Crystal record: SbMoN (P4/nmm)

This crystal was derived from TaMoN (P4/nmm) by replacing Ta by Sb.

Method
The geometry is from PBEsol (VASP, 520 eV cutoff) under symmetry constraints. Values from the machine-learned potential MACE-MPA-0 follow a separate relaxation.

Computing times, on virtual CPUs of a shared server
Method | k-points | One run
PBEsol (VASP) | 13×13×5 | 2.5 min on 1 CPU
r2SCAN (VASP) | 13×13×5 | 4.2 min on 2 CPUs
MACE-MPA-0 | n/a | under 1 s on 1 CPU
One run is the wall time to compute the 6-atom cell from scratch, at fixed geometry with those k-points, plus any analysis of its bands, orbitals and charges, which differs between methods.

A machine-learned potential finds that this structure, once disturbed, distorts and gains at least 127 meV per atom. The plasma energy is the unscreened one, from the bands' slopes on the Fermi surface, which was sampled on a fine grid of its own, and not on the k-mesh. It is not the plasmon's energy, which is shifted by transitions between bands. Among metals that have been measured, Drude fits to optical data mostly come within 10% of such values for simple and noble metals. They are up to about 40% lower for transition metals and their compounds, and lower still for strongly correlated ones. The mean over directions is a root mean square, and can be far from the value in any one direction: here the values in the basal plane and along c differ by a factor of up to 4.0. The product ρλ of resistivity and mean free path follows from the Fermi surface alone, which was sampled on a fine grid of its own, and not on the k-mesh. It assumes one mean free path λ for all electrons, and gives neither ρ nor λ by itself. The smaller it is, the less resistivity a thin film's or wire's surfaces add. As a guide to real films it is rough: among metals that have been measured, fits to resistivity against thickness match it for some, and are larger for most, at times tenfold. The mean over directions is a harmonic one, and can be far from the value in any one direction: here the values in the basal plane and along c differ by a factor of up to 5.3.

Structure
{"space_group": "P4/nmm (No. 129, origin choice 1)", "abc_angstrom": [3.407, 3.407, 8.589], "angles": [90, 90, 90], "sites": [["N", "2c", 0, 0.5, 0.2902], ["Mo", "2c", 0, 0.5, 0.0616], ["Sb", "2c", 0.5, 0, 0.2984]]}

Properties
Method | Formation energy (eV/atom) | Volume per atom (Å³) | Drude plasma energy (mean over directions), in eV | Resistivity times mean free path, ρλ (mean over directions), in 10⁻¹⁶ Ω m²
PBEsol | 0.375 | 16.62 | 1.56 | 44.1
MACE-MPA-0 | 0.406 | 17.33 | n/a | n/a

It has no band gap in PBEsol, and the states at the Fermi level are mainly Mo d.

Stability
At 0 K, PBEsol finds it unstable, with imaginary vibration at the zone centre (down to 137i cm⁻¹). In PBEsol it is unstable against its elements.